Relaxed structures: WTi3O8

Biaxial strain was applied to WTi3O8 in the (001) plane. Positive strain is tensile. Indices refer to the conventional cell of the ordered crystal (C2/m). On the tetragonal axes of the simpler crystal in which Ti and W aren't told apart, (001) is of the type {100}. The atoms and the rest of the lattice relaxed, so that the only stress is the imposed one.

WTi3O8 (C2/m), spin-polarized, relaxed in LDA (SIESTA) (doubtful):
{"group": "C2/m", "cell": {"a": 9.272, "b": 5.824, "c": 4.609, "beta": 90.92}, "sites": [["O", "4i", 0.1513, 0.5, 0.2968], ["O", "4i", 0.1522, 0, 0.3019], ["O", "8j", 0.0987, 0.2542, 0.7975], ["Ti", "2a", 0, 0, 0], ["Ti", "4f", 0.25, 0.25, 0.5], ["W", "2b", 0, 0.5, 0]]}

WTi3O8 (C2/m), -1% biaxial strain in the (001) plane, spin-polarized, relaxed in r2SCAN (VASP):
{"group": "C2/m", "cell": {"a": 9.226, "b": 5.888, "c": 4.717, "beta": 90.9}, "sites": [["O", "4i", 0.148, 0.5, 0.3036], ["O", "4i", 0.15, 0, 0.3082], ["O", "8j", 0.1017, 0.2521, 0.8049], ["Ti", "2a", 0, 0, 0], ["Ti", "4f", 0.25, 0.25, 0.5], ["W", "2b", 0, 0.5, 0]]}

WTi3O8 (C2/m), -1% biaxial strain in the (001) plane, spin-polarized, relaxed in PBEsol (Quantum ESPRESSO) (doubtful):
{"group": "C2/m", "cell": {"a": 9.252, "b": 5.796, "c": 4.715, "beta": 91.02}, "sites": [["O", "4i", 0.1481, 0.5, 0.3011], ["O", "4i", 0.1494, 0, 0.307], ["O", "8j", 0.1021, 0.2539, 0.8027], ["Ti", "2a", 0, 0, 0], ["Ti", "4f", 0.25, 0.25, 0.5], ["W", "2b", 0, 0.5, 0]]}

WTi3O8 (C2/m), -1% biaxial strain in the (001) plane, spin-polarized, relaxed in LDA (SIESTA) (doubtful):
{"group": "C2/m", "cell": {"a": 9.178, "b": 5.766, "c": 4.674, "beta": 90.95}, "sites": [["O", "4i", 0.1476, 0.5, 0.3025], ["O", "4i", 0.1489, 0, 0.3072], ["O", "8j", 0.1026, 0.2538, 0.8033], ["Ti", "2a", 0, 0, 0], ["Ti", "4f", 0.25, 0.25, 0.5], ["W", "2b", 0, 0.5, 0]]}

WTi3O8 (C2/m), +1% biaxial strain in the (001) plane, spin-polarized, relaxed in r2SCAN (VASP):
{"group": "C2/m", "cell": {"a": 9.412, "b": 6.007, "c": 4.594, "beta": 90.75}, "sites": [["O", "4i", 0.1518, 0.5, 0.2967], ["O", "4i", 0.1556, 0, 0.3011], ["O", "8j", 0.0965, 0.249, 0.7975], ["Ti", "2a", 0, 0, 0], ["Ti", "4f", 0.25, 0.25, 0.5], ["W", "2b", 0, 0.5, 0]]}

WTi3O8 (C2/m), +1% biaxial strain in the (001) plane, spin-polarized, relaxed in PBEsol (Quantum ESPRESSO) (doubtful):
{"group": "C2/m", "cell": {"a": 9.439, "b": 5.913, "c": 4.593, "beta": 90.97}, "sites": [["O", "4i", 0.1532, 0.5, 0.2935], ["O", "4i", 0.1541, 0, 0.2998], ["O", "8j", 0.0963, 0.2547, 0.795], ["Ti", "2a", 0, 0, 0], ["Ti", "4f", 0.25, 0.25, 0.5], ["W", "2b", 0, 0.5, 0]]}

WTi3O8 (C2/m), +1% biaxial strain in the (001) plane, spin-polarized, relaxed in LDA (SIESTA) (doubtful):
{"group": "C2/m", "cell": {"a": 9.364, "b": 5.882, "c": 4.544, "beta": 90.87}, "sites": [["O", "4i", 0.1542, 0.5, 0.2922], ["O", "4i", 0.1548, 0, 0.2977], ["O", "8j", 0.0955, 0.2545, 0.7929], ["Ti", "2a", 0, 0, 0], ["Ti", "4f", 0.25, 0.25, 0.5], ["W", "2b", 0, 0.5, 0]]}

WTi3O8 (C2/m), +2% biaxial strain in the (001) plane, spin-polarized, relaxed in r2SCAN (VASP):
{"group": "C2/m", "cell": {"a": 9.505, "b": 6.066, "c": 4.533, "beta": 90.69}, "sites": [["O", "4i", 0.153, 0.5, 0.2941], ["O", "4i", 0.1575, 0, 0.2987], ["O", "8j", 0.0947, 0.2482, 0.7951], ["Ti", "2a", 0, 0, 0], ["Ti", "4f", 0.25, 0.25, 0.5], ["W", "2b", 0, 0.5, 0]]}

WTi3O8 (C2/m), +2% biaxial strain in the (001) plane, spin-polarized, relaxed in PBEsol (Quantum ESPRESSO) (doubtful):
{"group": "C2/m", "cell": {"a": 9.532, "b": 5.972, "c": 4.533, "beta": 90.95}, "sites": [["O", "4i", 0.1549, 0.5, 0.2909], ["O", "4i", 0.1557, 0, 0.2973], ["O", "8j", 0.0943, 0.2552, 0.7923], ["Ti", "2a", 0, 0, 0], ["Ti", "4f", 0.25, 0.25, 0.5], ["W", "2b", 0, 0.5, 0]]}

WTi3O8 (C2/m), +2% biaxial strain in the (001) plane, spin-polarized, relaxed in LDA (SIESTA) (doubtful):
{"group": "C2/m", "cell": {"a": 9.456, "b": 5.94, "c": 4.478, "beta": 90.84}, "sites": [["O", "4i", 0.1564, 0.5, 0.2885], ["O", "4i", 0.1567, 0, 0.2943], ["O", "8j", 0.093, 0.255, 0.7891], ["Ti", "2a", 0, 0, 0], ["Ti", "4f", 0.25, 0.25, 0.5], ["W", "2b", 0, 0.5, 0]]}

WTi3O8 (C2/m), +2% biaxial strain in the (001) plane, other dimensions held, spin-polarized, relaxed in r2SCAN (VASP):
{"group": "C2/m", "cell": {"a": 9.505, "b": 6.066, "c": 4.656, "beta": 90.86}, "sites": [["O", "4i", 0.1508, 0.5, 0.2976], ["O", "4i", 0.1557, 0, 0.3047], ["O", "8j", 0.0964, 0.2495, 0.8009], ["Ti", "2a", 0, 0, 0], ["Ti", "4f", 0.25, 0.25, 0.5], ["W", "2b", 0, 0.5, 0]]}

WTi3O8 (C2/m), +2% biaxial strain in the (001) plane, other dimensions held, spin-polarized, relaxed in PBEsol (Quantum ESPRESSO) (doubtful):
{"group": "C2/m", "cell": {"a": 9.533, "b": 5.972, "c": 4.654, "beta": 91.01}, "sites": [["O", "4i", 0.152, 0.5, 0.2955], ["O", "4i", 0.1538, 0, 0.3034], ["O", "8j", 0.0964, 0.2556, 0.7991], ["Ti", "2a", 0, 0, 0], ["Ti", "4f", 0.25, 0.25, 0.5], ["W", "2b", 0, 0.5, 0]]}

WTi3O8 (C2/m), +2% biaxial strain in the (001) plane, other dimensions held, spin-polarized, relaxed in LDA (SIESTA) (doubtful):
{"group": "C2/m", "cell": {"a": 9.457, "b": 5.94, "c": 4.61, "beta": 90.94}, "sites": [["O", "4i", 0.1526, 0.5, 0.2953], ["O", "4i", 0.1539, 0, 0.3021], ["O", "8j", 0.0962, 0.2555, 0.7978], ["Ti", "2a", 0, 0, 0], ["Ti", "4f", 0.25, 0.25, 0.5], ["W", "2b", 0, 0.5, 0]]}
